Crystal record: BaYAgS2Se (Cmcm)

The starting structure is a calculated one from the Open Quantum Materials Database.

Structure relaxed by r2SCAN in our DFT code. Also run on that structure: the hybrid HSE06 (our DFT code). Relaxed separately: PBEsol (our DFT code) and the machine-learned potential PET-MAD-S 1.6.

Computing times, on virtual CPUs of a shared AMD EPYC server
Method | k-points | One run
r2SCAN (our DFT code) | 7×7×3 | 2 min on 1 CPU
PBEsol (our DFT code) | 7×7×3 | 61 s on 1 CPU
TASK (VASP) | 7×7×3 | not given
r2SCAN+D3(BJ)-ATM (our DFT code) | 7×7×3 | 71 s on 1 CPU
HSE06 (our DFT code) | 4×4×2 | 1.8 min on 2 CPUs
HSEsol (our DFT code) | 4×4×2 | 2.1 min on 2 CPUs
PET-MAD-S 1.6 | n/a | under 1 s on 1 CPU
One run is the wall time to compute the 12-atom cell from scratch, at fixed geometry with those k-points, plus any analysis of its bands, orbitals and charges, which differs between methods.

The formation energy's elemental references include the S8 molecule.

Band gap (eV): r2SCAN gives 1.84, HSE06 gives 2.35, PBEsol gives 1.35
Formation energy (eV/atom): r2SCAN gives −1.867, PBEsol gives −1.649, PET-MAD-S 1.6 gives −1.879
Volume per atom (Å³): r2SCAN gives 25.73, PBEsol gives 24.57, PET-MAD-S 1.6 gives 25.72
Mean static permittivity: r2SCAN gives 17.3, PBEsol gives 18.1
Harmonic-mean electron mass (m_e): r2SCAN gives 0.779, PBEsol gives 0.821
Harmonic-mean hole mass (m_e): r2SCAN gives 0.59, PBEsol gives 0.50
Mean electronic permittivity: r2SCAN gives 5.94, PBEsol gives 6.94

In r2SCAN the gap is indirect; the valence edge is mainly Se p and S p.

At 0 K, r2SCAN finds no imaginary vibration at the zone centre, though PBEsol finds it unstable against strain.

The crystal is orthorhombic, Cmcm (No. 63), with a = 4.155 Å, b = 13.994 Å, c = 10.621 Å. Its sites are S 8f (0, 0.6296, 0.0538); Se 4c (0, 0.0841, 3/4); Y 4a (0, 0, 0); Ag 4c (0, 0.5309, 1/4); Ba 4c (0, 0.2419, 1/4).